Computed properties of CoAg6Al (P4/mmm)

CoAg6Al was derived from CoCu6Al (P4/mmm; itself made from Cu3Al by substitution) by replacing Cu by Ag.

PBEsol: plane-wave DFT (VASP), gave the structure
PET-OMat-S: machine-learned potential, relaxed for itself
r2SCAN: meta-GGA DFT (VASP), at the PBEsol geometry

Computing times, on virtual CPUs of a shared Intel Xeon server
Method | k-points | One run
PBEsol (VASP) | 6×6×6 | not given
r2SCAN (VASP) | 6×6×6 | not given
PET-OMat-S | n/a | under 1 s on 1 CPU
PBEsol+DMFT (w2dynamics) | 10×10×6 | 11 min on 8 CPUs
One run is the wall time to compute the 16-atom cell from scratch, at fixed geometry with those k-points, plus any analysis of its bands, orbitals and charges, which differs between methods. DMFT's k-points and times are for primitive cells, which can have fewer atoms, and one run covers its bands and all the iterations of its loop.

The density of states is a broadened average over interpolated bands, and can be 20% or more from the value at the Fermi level itself. Bulk CoAg6Al was computed with one antiparallel order, which can lower its symmetry. At its relaxed geometry under PBEsol, the parallel order ends about 45 meV per magnetic atom higher, and no other order was tried.

The crystal is tetragonal (P4/mmm). Its 16-atom cell in POSCAR format:
CoAg6Al
1.0
-3.9845 -3.9845 0
-3.9845 3.9845 0
-3.9845 0 -7.8867
Al Co Ag
2 2 12
Direct
0.75 0.25 0.5
0.25 0.75 0.5
0 0 0
0.5 0.5 0
0.25 0.25 0.5
0.8727 0.3727 0.7545
0.1273 0.6273 0.2455
0.5 0 0
0.1273 0.1273 0.2455
0.8727 0.8727 0.7545
0.75 0.75 0.5
0.3727 0.8727 0.7545
0.6273 0.1273 0.2455
0 0.5 0
0.6273 0.6273 0.2455
0.3727 0.3727 0.7545

Property | Method and value
Formation energy (eV/atom) | PBEsol gives 0.118, PET-OMat-S gives 0.122
Volume per atom (Å³) | PBEsol gives 15.65, PET-OMat-S gives 16.66
Bulk modulus (GPa) | PET-OMat-S gives 98
Density of states within 0.4 eV of E_F (states/eV per atom) | PBEsol gives 0.60, r2SCAN gives 0.33

It has no band gap in PBEsol, and the states at the Fermi level are mainly Co d. Dynamical mean-field theory (PBEsol+DMFT in w2dynamics; U = 7.3 eV and J = 0.88 eV on Co d) describes the paramagnet at 600 K. Such results depend on U and J. The paramagnet is a bad metal, in which d electrons of Co scatter too strongly to form quasiparticles, so it has no mass enhancement. It has unscreened d moments of up to 1.8 μB.

At 0 K, PET-OMat-S finds no imaginary vibration in a supercell of 64 atoms. In PBEsol it is unstable against its elements.